Relaxed structures: Mn23C6

Hydrostatic pressure was applied to Mn23C6. The atoms and the lattice relaxed at each pressure.

Mn23C6 (Fm-3m), spin-polarized, relaxed in PBEsol (doubtful):
{"group": "Fm-3m", "cell": {"a": 10.242}, "sites": [["C", "24e", 0, 0, 0.276], ["Mn", "4a", 0, 0, 0], ["Mn", "8c", 0.25, 0.25, 0.25], ["Mn", "32f", 0.1183, 0.1183, 0.3817], ["Mn", "48h", 0, 0.1674, 0.1674]]}

Mn23C6 (Fm-3m), at 1.5 GPa, spin-polarized, relaxed in PBEsol (doubtful):
{"group": "Fm-3m", "cell": {"a": 10.226}, "sites": [["C", "24e", 0, 0, 0.2762], ["Mn", "4a", 0, 0, 0], ["Mn", "8c", 0.25, 0.25, 0.25], ["Mn", "32f", 0.1183, 0.1183, 0.3817], ["Mn", "48h", 0, 0.1674, 0.1674]]}

Mn23C6 (Fm-3m), at 1.5 GPa, spin-polarized, relaxed in r2SCAN (doubtful):
{"group": "Fm-3m", "cell": {"a": 10.486}, "sites": [["C", "24e", 0, 0, 0.2773], ["Mn", "4a", 0, 0, 0], ["Mn", "8c", 0.25, 0.25, 0.25], ["Mn", "32f", 0.1166, 0.1166, 0.3834], ["Mn", "48h", 0, 0.1703, 0.1703]]}

Mn23C6 (Fm-3m), at 3 GPa, spin-polarized, relaxed in PBEsol (doubtful):
{"group": "Fm-3m", "cell": {"a": 10.206}, "sites": [["C", "24e", 0, 0, 0.2763], ["Mn", "4a", 0, 0, 0], ["Mn", "8c", 0.25, 0.25, 0.25], ["Mn", "32f", 0.1185, 0.1185, 0.3815], ["Mn", "48h", 0, 0.1676, 0.1676]]}

Mn23C6 (Fm-3m), at 3 GPa, spin-polarized, relaxed in r2SCAN (doubtful):
{"group": "Fm-3m", "cell": {"a": 10.409}, "sites": [["C", "24e", 0, 0, 0.2785], ["Mn", "4a", 0, 0, 0], ["Mn", "8c", 0.25, 0.25, 0.25], ["Mn", "32f", 0.1168, 0.1168, 0.3832], ["Mn", "48h", 0, 0.1712, 0.1712]]}

Mn23C6 (Fm-3m), at 4.5 GPa, spin-polarized, relaxed in PBEsol (doubtful):
{"group": "Fm-3m", "cell": {"a": 10.187}, "sites": [["C", "24e", 0, 0, 0.2764], ["Mn", "4a", 0, 0, 0], ["Mn", "8c", 0.25, 0.25, 0.25], ["Mn", "32f", 0.1187, 0.1187, 0.3813], ["Mn", "48h", 0, 0.1677, 0.1677]]}

Mn23C6 (Fm-3m), at 6 GPa, spin-polarized, relaxed in PBEsol (doubtful):
{"group": "Fm-3m", "cell": {"a": 10.168}, "sites": [["C", "24e", 0, 0, 0.2766], ["Mn", "4a", 0, 0, 0], ["Mn", "8c", 0.25, 0.25, 0.25], ["Mn", "32f", 0.1189, 0.1189, 0.3811], ["Mn", "48h", 0, 0.1679, 0.1679]]}

Mn23C6 (Fm-3m), at 6 GPa, spin-polarized, relaxed in r2SCAN (doubtful):
{"group": "Fm-3m", "cell": {"a": 10.363}, "sites": [["C", "24e", 0, 0, 0.2783], ["Mn", "4a", 0, 0, 0], ["Mn", "8c", 0.25, 0.25, 0.25], ["Mn", "32f", 0.117, 0.117, 0.383], ["Mn", "48h", 0, 0.1711, 0.1711]]}
